Monoclinic Ta10NbV from first principles

This crystal was built from Ta5Nb (P2/m; itself made from Ta by substitution) by replacing 50% of the Nb by V in an ordered pattern.

Method
The geometry is from r2SCAN (VASP, 500 eV cutoff) under symmetry constraints. Values from PBEsol (GPAW) and the machine-learned potential PET-OMAD-S follow a separate relaxation.

Computing times, on virtual CPUs of a shared server
Method | k-points | One run
r2SCAN (VASP) | 7×7×4 | not given
r2SCAN (GPAW) | 7×7×4 | 11 min on 8 CPUs
PBEsol (GPAW) | 7×7×4 | 4.8 min on 8 CPUs
rSCAN (VASP) | 7×7×4 | not given
PET-OMAD-S | n/a | under 1 s on 1 CPU
One run is the wall time to compute the 12-atom cell from scratch, at fixed geometry with those k-points, plus any analysis of its bands, orbitals and charges, which differs between methods.

The density of states is a broadened average over interpolated bands, and can be 20% or more from the value at the Fermi level itself.

Structure
The crystal is monoclinic (C2/m). Its primitive cell in extended XYZ format, in Å:
12
Lattice="2.8461 -4.6435 0.0031 2.8461 4.6435 0.0031 2.8503 0 8.0568" pbc="T T T"
V 5.694 0 4.033
Nb 2.848 0 4.03
Ta 4.768 0 1.391
Ta 1.906 0 1.359
Ta 3.733 -2.348 2.718
Ta 3.733 2.348 2.718
Ta 3.79 0 6.701
Ta 6.621 0 6.675
Ta 4.809 -2.295 5.345
Ta 4.809 2.295 5.345
Ta 2.846 2.322 0.003
Ta 2.846 -2.322 0.003

Properties
Formation energy (eV/atom): r2SCAN gives 0.024, PBEsol gives 0.024, PET-OMAD-S gives 0.017
Volume per atom (Å³): r2SCAN gives 17.74, PBEsol gives 17.34, PET-OMAD-S gives 17.32
Bulk modulus (GPa): PET-OMAD-S gives 173
Density of states within 0.4 eV of E_F (states/eV per atom): r2SCAN gives 1.28, PBEsol gives 1.31

It has no band gap in r2SCAN, and the states at the Fermi level are mainly Ta d.

Stability
At 0 K, PET-OMAD-S finds no imaginary vibration in a supercell of 48 atoms. In r2SCAN it is unstable against its elements.